Relaxed structures: Ti2V3Ni

In Ti2V3Ni, every Ni atom was replaced by Mn, Fe, Cu or Pd. Each began in the structure of Ti2V3Ni, and the atoms and the lattice relaxed within its symmetry.

Ti2V3Ni (R-3m), relaxed in AM05 (VASP):
{"group": "R-3m", "cell": {"a": 4.813, "c": 12.347}, "sites": [["Ni", "3a", 0, 0, 0], ["Ti", "6c", 0, 0, 0.3721], ["V", "9d", 0, 0.5, 0.5]]}

Ti2V3Ni (R-3m), relaxed in TM (VASP):
{"group": "R-3m", "cell": {"a": 4.869, "c": 12.362}, "sites": [["Ni", "3a", 0, 0, 0], ["Ti", "6c", 0, 0, 0.3724], ["V", "9d", 0, 0.5, 0.5]]}

Ti2V3Ni (R-3m), relaxed in HSE12 (our DFT code):
{"group": "R-3m", "cell": {"a": 4.824, "c": 12.34}, "sites": [["Ni", "3a", 0, 0, 0], ["Ti", "6c", 0, 0, 0.3724], ["V", "9d", 0, 0.5, 0.5]]}

Ti2V3Ni (R-3m), relaxed in LDA (SIESTA):
{"group": "R-3m", "cell": {"a": 4.768, "c": 12.262}, "sites": [["Ni", "3a", 0, 0, 0], ["Ti", "6c", 0, 0, 0.3719], ["V", "9d", 0, 0.5, 0.5]]}

Ti2V3Mn (R-3m), relaxed in HSE12 (our DFT code):
{"group": "R-3m", "cell": {"a": 5.109, "c": 11.043}, "sites": [["Mn", "3a", 0, 0, 0], ["Ti", "6c", 0, 0, 0.374], ["V", "9d", 0, 0.5, 0.5]]}

Ti2V3Cu (R-3m), relaxed in HSE12 (our DFT code):
{"group": "R-3m", "cell": {"a": 4.805, "c": 12.717}, "sites": [["Cu", "3a", 0, 0, 0], ["Ti", "6c", 0, 0, 0.3698], ["V", "9d", 0, 0.5, 0.5]]}

Ti2V3Pd (R-3m), relaxed in PBEsol (our DFT code):
{"group": "R-3m", "cell": {"a": 4.856, "c": 12.852}, "sites": [["Pd", "3a", 0, 0, 0], ["Ti", "6c", 0, 0, 0.3728], ["V", "9d", 0, 0.5, 0.5]]}

Ti2V3Pd (R-3m), relaxed in AM05 (VASP):
{"group": "R-3m", "cell": {"a": 4.856, "c": 12.833}, "sites": [["Pd", "3a", 0, 0, 0], ["Ti", "6c", 0, 0, 0.3728], ["V", "9d", 0, 0.5, 0.5]]}

Ti2V3Pd (R-3m), relaxed in TM (VASP):
{"group": "R-3m", "cell": {"a": 4.909, "c": 12.86}, "sites": [["Pd", "3a", 0, 0, 0], ["Ti", "6c", 0, 0, 0.373], ["V", "9d", 0, 0.5, 0.5]]}

Ti2V3Pd (R-3m), relaxed in HSE12 (our DFT code):
{"group": "R-3m", "cell": {"a": 4.867, "c": 12.836}, "sites": [["Pd", "3a", 0, 0, 0], ["Ti", "6c", 0, 0, 0.3726], ["V", "9d", 0, 0.5, 0.5]]}

Ti2V3Pd (R-3m), relaxed in HSE06 (our DFT code):
{"group": "R-3m", "cell": {"a": 4.873, "c": 12.869}, "sites": [["Pd", "3a", 0, 0, 0], ["Ti", "6c", 0, 0, 0.3726], ["V", "9d", 0, 0.5, 0.5]]}

Ti2V3Pd (R-3m), relaxed in LDA (SIESTA):
{"group": "R-3m", "cell": {"a": 4.807, "c": 12.797}, "sites": [["Pd", "3a", 0, 0, 0], ["Ti", "6c", 0, 0, 0.3725], ["V", "9d", 0, 0.5, 0.5]]}

Ti2V3Pd (R-3m), held on the lattice of Ti2V3Ni, relaxed in r2SCAN (our DFT code):
{"group": "R-3m", "cell": {"a": 4.857, "c": 12.405}, "sites": [["Pd", "3a", 0, 0, 0], ["Ti", "6c", 0, 0, 0.3736], ["V", "9d", 0, 0.5, 0.5]]}

Ti2V3Pd (R-3m), held on the lattice of Ti2V3Ni, relaxed in PBEsol (our DFT code):
{"group": "R-3m", "cell": {"a": 4.813, "c": 12.356}, "sites": [["Pd", "3a", 0, 0, 0], ["Ti", "6c", 0, 0, 0.3734], ["V", "9d", 0, 0.5, 0.5]]}

Ti2V3Pd (R-3m), held on the lattice of Ti2V3Ni, relaxed in HSE12 (our DFT code):
{"group": "R-3m", "cell": {"a": 4.824, "c": 12.34}, "sites": [["Pd", "3a", 0, 0, 0], ["Ti", "6c", 0, 0, 0.3734], ["V", "9d", 0, 0.5, 0.5]]}

Ti2V3Pd (R-3m), held on the lattice of Ti2V3Ni, relaxed in HSE06 (our DFT code):
{"group": "R-3m", "cell": {"a": 4.83, "c": 12.374}, "sites": [["Pd", "3a", 0, 0, 0], ["Ti", "6c", 0, 0, 0.3732], ["V", "9d", 0, 0.5, 0.5]]}
